Relaxed structures: Al2BP3

Shear strain was applied to Al2BP3 between [001] and [110]. The strain is the decrease of the right angle between them, in hundredths of a radian. Indices refer to the conventional cell of the ordered crystal (I-4m2). On the cubic axes of the simpler crystal in which B and Al aren't told apart, [001] is of the type <100> and [110] is of the type <100>. Only the atoms relaxed in the strained cells.

Al2BP3 (I-4m2), relaxed in r2SCAN (VASP):
{"group": "I-4m2", "cell": {"a": 3.609, "c": 16.011}, "sites": [["Al", "4e", 0, 0, 0.1595], ["B", "2b", 0, 0, 0.5], ["P", "2d", 0, 0.5, 0.75], ["P", "4f", 0, 0.5, 0.0674]]}

Al2BP3 (I-4m2), relaxed in PBEsol+D3(BJ) (GPAW):
{"group": "I-4m2", "cell": {"a": 3.566, "c": 15.959}, "sites": [["Al", "4e", 0, 0, 0.159], ["B", "2b", 0, 0, 0.5], ["P", "2d", 0, 0.5, 0.75], ["P", "4f", 0, 0.5, 0.0661]]}

Al2BP3 (I-4m2), relaxed in LDA (SIESTA):
{"group": "I-4m2", "cell": {"a": 3.583, "c": 15.938}, "sites": [["Al", "4e", 0, 0, 0.1592], ["B", "2b", 0, 0, 0.5], ["P", "2d", 0, 0.5, 0.75], ["P", "4f", 0, 0.5, 0.0667]]}

Al2BP3 (I-4m2), +2.25% shear strain between [001] and [110], relaxed in r2SCAN (VASP):
{"group": "C2", "cell": {"a": 5.104, "b": 5.103, "c": 8.348, "beta": 106.51}, "sites": [["Al", "4c", 0.157, 0.9973, 0.3191], ["B", "2a", 0, 0.501, 0], ["P", "2b", 0, 0.2538, 0.5], ["P", "4c", 0.1842, 0.7503, 0.8651]]}

Al2BP3 (I-4m2), +2.25% shear strain between [001] and [110], relaxed in PBEsol (Quantum ESPRESSO):
{"group": "C2", "cell": {"a": 5.081, "b": 5.081, "c": 8.351, "beta": 106.42}, "sites": [["Al", "4c", 0.1556, 0.9971, 0.3183], ["B", "2a", 0, 0.5006, 0], ["P", "2b", 0, 0.2549, 0.5], ["P", "4c", 0.1858, 0.7501, 0.8671]]}

Al2BP3 (I-4m2), +2.25% shear strain between [001] and [110], relaxed in PBEsol+D3(BJ) (GPAW):
{"group": "C2", "cell": {"a": 5.043, "b": 5.043, "c": 8.315, "beta": 106.36}, "sites": [["Al", "4c", 0.1548, 0.997, 0.318], ["B", "2a", 0, 0.5004, 0], ["P", "2b", 0, 0.2557, 0.5], ["P", "4c", 0.1866, 0.75, 0.8677]]}

Al2BP3 (I-4m2), +2.25% shear strain between [001] and [110], relaxed in LDA (SIESTA):
{"group": "C2", "cell": {"a": 5.068, "b": 5.068, "c": 8.308, "beta": 106.46}, "sites": [["Al", "4c", 0.1559, 0.9971, 0.3185], ["B", "2a", 0, 0.5006, 0], ["P", "2b", 0, 0.2548, 0.5], ["P", "4c", 0.1855, 0.7502, 0.8665]]}

Al2BP3 (I-4m2), +4.5% shear strain between [001] and [110], relaxed in r2SCAN (VASP):
{"group": "C2", "cell": {"a": 5.105, "b": 5.103, "c": 8.294, "beta": 105.33}, "sites": [["Al", "4c", 0.1545, 0.9945, 0.3192], ["B", "2a", 0, 0.502, 0], ["P", "2b", 0, 0.2576, 0.5], ["P", "4c", 0.1858, 0.7506, 0.865]]}

Al2BP3 (I-4m2), +4.5% shear strain between [001] and [110], relaxed in PBEsol (Quantum ESPRESSO):
{"group": "C2", "cell": {"a": 5.082, "b": 5.081, "c": 8.298, "beta": 105.23}, "sites": [["Al", "4c", 0.1522, 0.9942, 0.3185], ["B", "2a", 0, 0.5012, 0], ["P", "2b", 0, 0.2599, 0.5], ["P", "4c", 0.1881, 0.7503, 0.867]]}

Al2BP3 (I-4m2), +4.5% shear strain between [001] and [110], relaxed in PBEsol+D3(BJ) (GPAW):
{"group": "C2", "cell": {"a": 5.044, "b": 5.043, "c": 8.262, "beta": 105.18}, "sites": [["Al", "4c", 0.1507, 0.994, 0.3183], ["B", "2a", 0, 0.5008, 0], ["P", "2b", 0, 0.2614, 0.5], ["P", "4c", 0.1892, 0.7499, 0.8676]]}

Al2BP3 (I-4m2), +4.5% shear strain between [001] and [110], relaxed in LDA (SIESTA):
{"group": "C2", "cell": {"a": 5.069, "b": 5.068, "c": 8.255, "beta": 105.28}, "sites": [["Al", "4c", 0.1526, 0.9942, 0.3187], ["B", "2a", 0, 0.5011, 0], ["P", "2b", 0, 0.2595, 0.5], ["P", "4c", 0.1877, 0.7505, 0.8665]]}

Al2BP3 (I-4m2), +6.75% shear strain between [001] and [110], relaxed in r2SCAN (VASP):
{"group": "C2", "cell": {"a": 5.106, "b": 5.103, "c": 8.241, "beta": 104.14}, "sites": [["Al", "4c", 0.1521, 0.9918, 0.3194], ["B", "2a", 0, 0.503, 0], ["P", "2b", 0, 0.2614, 0.5], ["P", "4c", 0.1874, 0.751, 0.8648]]}

Al2BP3 (I-4m2), +6.75% shear strain between [001] and [110], relaxed in PBEsol (Quantum ESPRESSO):
{"group": "C2", "cell": {"a": 5.084, "b": 5.081, "c": 8.245, "beta": 104.05}, "sites": [["Al", "4c", 0.1488, 0.9914, 0.3188], ["B", "2a", 0, 0.5017, 0], ["P", "2b", 0, 0.2647, 0.5], ["P", "4c", 0.1903, 0.7504, 0.8669]]}

Al2BP3 (I-4m2), +6.75% shear strain between [001] and [110], relaxed in PBEsol+D3(BJ) (GPAW):
{"group": "C2", "cell": {"a": 5.045, "b": 5.043, "c": 8.21, "beta": 103.99}, "sites": [["Al", "4c", 0.1468, 0.991, 0.3186], ["B", "2a", 0, 0.5012, 0], ["P", "2b", 0, 0.2669, 0.5], ["P", "4c", 0.1917, 0.75, 0.8674]]}

Al2BP3 (I-4m2), +6.75% shear strain between [001] and [110], relaxed in LDA (SIESTA):
{"group": "C2", "cell": {"a": 5.071, "b": 5.068, "c": 8.202, "beta": 104.1}, "sites": [["Al", "4c", 0.1495, 0.9914, 0.3189], ["B", "2a", 0, 0.5017, 0], ["P", "2b", 0, 0.2641, 0.5], ["P", "4c", 0.1899, 0.7508, 0.8663]]}
